Relaxed structures: MgPb2S2Se

One point defect at a time was put into MgPb2S2Se: Pb-on-S antisite; Se-on-Pb antisite. The perfect cell has 24 atoms. Its lattice was held, and the atoms relaxed.

MgPb2S2Se (P-3m1), relaxed in r2SCAN:
{"group": "P-3m1", "cell": {"a": 4.067, "c": 10.249}, "sites": [["Mg", "1a", 0, 0, 0], ["Pb", "2d", "1/3", "2/3", 0.6866], ["S", "2d", "1/3", "2/3", 0.1336], ["Se", "1b", 0, 0, 0.5]]}

A neutral Pb-on-S antisite in MgPb2S2Se (P-3m1), 24-atom cell, spin-polarized, relaxed in r2SCAN:
{"group": "P3m1", "cell": {"a": 8.135, "c": 10.249}, "sites": [["Mg", "1c", "2/3", "1/3", 0.003], ["Mg", "3d", 0.1861, 0.3721, 0.9927], ["Pb", "1a", 0, 0, 0.1245], ["Pb", "1a", 0, 0, 0.6932], ["Pb", "1b", "1/3", "2/3", 0.316], ["Pb", "3d", 0.3309, 0.1655, 0.3199], ["Pb", "3d", 0.5053, 0.0106, 0.6841], ["S", "1b", "1/3", "2/3", 0.8565], ["S", "3d", 0.003, 0.5015, 0.132], ["S", "3d", 0.3328, 0.1664, 0.8682], ["Se", "1c", "2/3", "1/3", 0.5077], ["Se", "3d", 0.167, 0.3341, 0.5028]]}

A neutral Pb-on-S antisite in MgPb2S2Se (P-3m1), 24-atom cell, spin-polarized, relaxed in PBEsol:
{"group": "P3m1", "cell": {"a": 8.075, "c": 10.113}, "sites": [["Mg", "1c", "2/3", "1/3", 0.0035], ["Mg", "3d", 0.187, 0.3739, 0.9929], ["Pb", "1a", 0, 0, 0.1178], ["Pb", "1a", 0, 0, 0.6926], ["Pb", "1b", "1/3", "2/3", 0.3188], ["Pb", "3d", 0.3288, 0.1644, 0.3172], ["Pb", "3d", 0.5071, 0.0141, 0.6838], ["S", "1b", "1/3", "2/3", 0.8518], ["S", "3d", 0.0027, 0.5014, 0.1353], ["S", "3d", 0.332, 0.166, 0.8713], ["Se", "1c", "2/3", "1/3", 0.4983], ["Se", "3d", 0.1667, 0.3335, 0.5053]]}

A neutral Pb-on-S antisite in MgPb2S2Se (P-3m1), 24-atom cell, spin-polarized, relaxed in r2SCAN+rVV10:
{"group": "P3m1", "cell": {"a": 8.094, "c": 10.206}, "sites": [["Mg", "1c", "2/3", "1/3", 0.0028], ["Mg", "3d", 0.1853, 0.3705, 0.9921], ["Pb", "1a", 0, 0, 0.1253], ["Pb", "1a", 0, 0, 0.6922], ["Pb", "1b", "1/3", "2/3", 0.3159], ["Pb", "3d", 0.332, 0.166, 0.3191], ["Pb", "3d", 0.5052, 0.0105, 0.684], ["S", "1b", "1/3", "2/3", 0.8559], ["S", "3d", 0.003, 0.5015, 0.1326], ["S", "3d", 0.3323, 0.1662, 0.8692], ["Se", "1c", "2/3", "1/3", 0.5066], ["Se", "3d", 0.167, 0.3341, 0.5034]]}

A neutral Se-on-Pb antisite in MgPb2S2Se (P-3m1), 24-atom cell, relaxed in r2SCAN:
24
Lattice="8.135 0 0 -4.0675 7.0451 0 0 0 10.249" pbc="T T T"
Mg 2.057 3.495 0.038
Mg -4.035 7.034 0.038
S 4.125 4.66 1.33
S 2.056 1.158 1.357
S 6.144 0.933 1.505
S 0.227 4.775 1.505
Pb -0.049 2.373 3.031
Pb 2.032 5.868 3.214
Pb 4.121 2.275 3.3
Pb -1.947 5.856 3.3
Se 0.13 6.967 5.025
Se 0.158 0.091 5.191
Se 2.031 3.335 5.191
Se -2.009 3.505 5.151
Se 1.579 1.433 6.558
Pb 4.101 4.674 7.128
Pb 6.094 1.228 7.2
Pb -0.053 4.671 7.2
S 4.03 2.341 8.845
S -2.049 5.902 8.845
S 2.018 5.876 8.891
S -0.288 2.511 9.207
Mg 5.852 3.663 10.101
Mg 4.007 0.032 10.2

A neutral Se-on-Pb antisite in MgPb2S2Se (P-3m1), 24-atom cell, relaxed in PBEsol:
24
Lattice="8.0746 0 0 -4.0373 6.9928 0 0 0 10.1132" pbc="T T T"
Mg 0.023 0.01 0.006
Mg 2.018 3.467 0.006
S 2.045 1.147 1.348
S 4.091 4.627 1.337
S 6.099 0.946 1.478
S 0.209 4.729 1.478
Pb -0.041 2.351 3.037
Pb 4.072 2.271 3.221
Pb -1.952 5.822 3.221
Pb 2.008 5.83 3.204
Se 0.108 6.927 4.981
Se -1.99 3.477 5.071
Se 0.173 0.093 5.172
Se 2.021 3.295 5.172
Se 1.677 1.359 6.575
Pb 4.065 4.643 7.014
Pb 6.043 1.208 7.06
Pb -0.046 4.647 7.06
S 3.955 2.308 8.705
S -2.043 5.905 8.705
S 2.014 5.827 8.773
S -0.287 2.494 9.057
Mg 5.813 3.633 9.975
Mg 3.992 0.023 10.061

A neutral Se-on-Pb antisite in MgPb2S2Se (P-3m1), 24-atom cell, relaxed in r2SCAN+rVV10:
24
Lattice="8.0944 0 0 -4.0472 7.01 0 0 0 10.2064" pbc="T T T"
Mg 0.029 0.002 0.021
Mg 2.033 3.473 0.021
S 4.107 4.635 1.336
S 2.05 1.15 1.361
S 6.108 0.936 1.5
S 0.217 4.752 1.5
Pb -0.048 2.361 3.036
Pb 2.023 5.839 3.217
Pb 4.094 2.271 3.268
Pb -1.946 5.829 3.268
Se 0.126 6.934 5.02
Se -1.997 3.486 5.128
Se 0.156 0.086 5.178
Se 2.024 3.322 5.178
Se 1.589 1.416 6.553
Pb 6.059 1.217 7.147
Pb -0.051 4.655 7.147
Pb 4.079 4.652 7.096
S 3.999 2.324 8.806
S -2.039 5.885 8.806
S 2.015 5.843 8.859
S -0.275 2.492 9.17
Mg 5.833 3.639 10.068
Mg 3.993 0.028 10.155
